Computed properties of Sc2ZnGeO5 (P3m1)

The starting structure is that of Ge2Sb2Te5 (P-3m1), with Te replaced by O and Sb replaced by Sc and half of the Ge replaced by Zn in one ordered arrangement.

The geometry is from r2SCAN+rVV10 (VASP, 520 eV cutoff) under symmetry constraints. Single-point runs followed with the hybrid HSE06 (VASP). Values from rev-vdW-DF2 (VASP) follow a separate relaxation.

Computing times, on virtual CPUs of a shared Intel Xeon server
Method | k-points | One run
r2SCAN+rVV10 (VASP) | 11×11×3 | 5.4 min on 4 CPUs
rev-vdW-DF2 (VASP) | 11×11×3 | 1.8 min on 2 CPUs
revTPSS (VASP) | 11×11×3 | 6.4 min on 4 CPUs
B3PW91 (VASP) | 6×6×1 | 3.2 min on 12 CPUs
HSE06 (VASP) | 6×6×1 | 4.6 min on 12 CPUs
RPA@r2SCAN (VASP) | n/a | 68 min on 16 CPUs
HSE06+BSE (VASP) | 9×9×2 | 13 min on 16 CPUs
One run is the wall time to compute the 9-atom cell from scratch, at fixed geometry with those k-points, plus any analysis of its bands, orbitals and charges, which differs between methods. The time of a method with +BSE in its name includes its semilocal bands and screening, but not the run whose gap it borrows. The RPA's time for a cell covers about twenty starts of its program, on the primitive cell and several k-meshes, which count as one run.

A machine-learned potential finds that this structure, once disturbed, distorts and gains at least 112 meV per atom. Optical values are for the mean permittivity over polarisations, from direct transitions, broadened by 0.1 eV or more, and lack excitons, local fields and phonons. They have a k-mesh of their own (16×16×4), which can leave them a few per cent off. For HSE06 they come from the transitions of r2SCAN+rVV10, all moved by the difference between the direct gaps, which can jump by a few tenths of an eV where that gap changes its k-point or its bands. The onset of absorption is not the band gap. In tests on known crystals, it was typically 23% too low in PBEsol and 8% too low in r2SCAN, but 9% too high with the hybrid HSE06. In tests on transparent crystals, the index at 589 nm was typically 11% too high in PBEsol and 6% too high in r2SCAN, and 3 or 4% off with the hybrid HSE06.

Trigonal, P3m1 (No. 156), with a = 3.197 Å, c = 12.277 Å
O 1a (0, 0, 0.0194), 1c (2/3, 1/3, 0.7803), 1b (1/3, 2/3, 0.2079), 1b (1/3, 2/3, 0.6051), 1c (2/3, 1/3, 0.3844)
Sc 1a (0, 0, 0.6665), 1a (0, 0, 0.3232)
Zn 1c (2/3, 1/3, 0.1128)
Ge 1b (1/3, 2/3, 0.9004)

Sc has 6 O at 1.99 to 2.33 Å; Zn has 6 O at 2.17 to 2.18 Å; Ge has 6 O at 2.35 to 2.36 Å.

Property | r2SCAN+rVV10 | HSE06 | rev-vdW-DF2
Band gap (eV) | 2.13 | 2.82 | 1.85
Formation energy (eV/atom) | −2.531 | n/a | −2.478
Volume per atom (Å³) | 12.07 | n/a | 12.31
Onset of strong absorption (10 per μm), in eV | 2.98 | 3.65 | 2.77
Reflectance at 589 nm (%) | 19.2 | 16.7 | 22.3
Refractive index at 589 nm | 2.56 | 2.38 | 2.79

In r2SCAN+rVV10 the gap is indirect; the valence edge is mainly O p. Excitons were added by the Bethe-Salpeter equation (HSE06+BSE, in VASP), on r2SCAN bands moved rigidly to the gap of HSE06. The equation's k-mesh and limited bands can put its refractive index 5% off, or 10% near the absorption edge. HSE06's gap is often 1 to 3 eV too narrow in a wide-gap crystal, and about 1 eV in a thin film, which puts the excitons too low by as much, and an index up to 15% too high. In HSE06+BSE, the mean refractive index at 589 nm is 2.54.

The RPA's numerical error is about 5 meV per atom in a crystal with a clear gap and 15 in one without, or at times three times that, so it doesn't resolve smaller differences. In RPA@r2SCAN (VASP), at the r2SCAN+rVV10 geometry, this crystal's formation energy from the elements is −2.469 eV/atom.